Relaxed structures: BeO

In BeO, every O atom was replaced by S or Se. Each began in the structure of BeO, and the atoms and the lattice relaxed within its symmetry.

BeO (P63mc), relaxed in AM05 (ABINIT):
{"group": "P6_3mc", "cell": {"a": 2.694, "c": 4.373}, "sites": [["Be", "2b", "1/3", "2/3", 0.9998], ["O", "2b", "1/3", "2/3", 0.3777]]}

BeS (P63mc), relaxed in PBE (VASP):
{"group": "P6_3mc", "cell": {"a": 3.439, "c": 5.667}, "sites": [["Be", "2b", "1/3", "2/3", 0.0017], ["S", "2b", "1/3", "2/3", 0.3758]]}

BeS (P63mc), relaxed in r2SCAN (GPAW):
{"group": "P6_3mc", "cell": {"a": 3.443, "c": 5.675}, "sites": [["Be", "2b", "1/3", "2/3", 0.0018], ["S", "2b", "1/3", "2/3", 0.3757]]}

BeSe (P63mc), relaxed in PBE (VASP):
{"group": "P6_3mc", "cell": {"a": 3.653, "c": 6.024}, "sites": [["Be", "2b", "1/3", "2/3", 0.0018], ["Se", "2b", "1/3", "2/3", 0.3757]]}

BeSe (P63mc), relaxed in AM05 (ABINIT):
{"group": "P6_3mc", "cell": {"a": 3.622, "c": 5.97}, "sites": [["Be", "2b", "1/3", "2/3", 0.0017], ["Se", "2b", "1/3", "2/3", 0.3758]]}
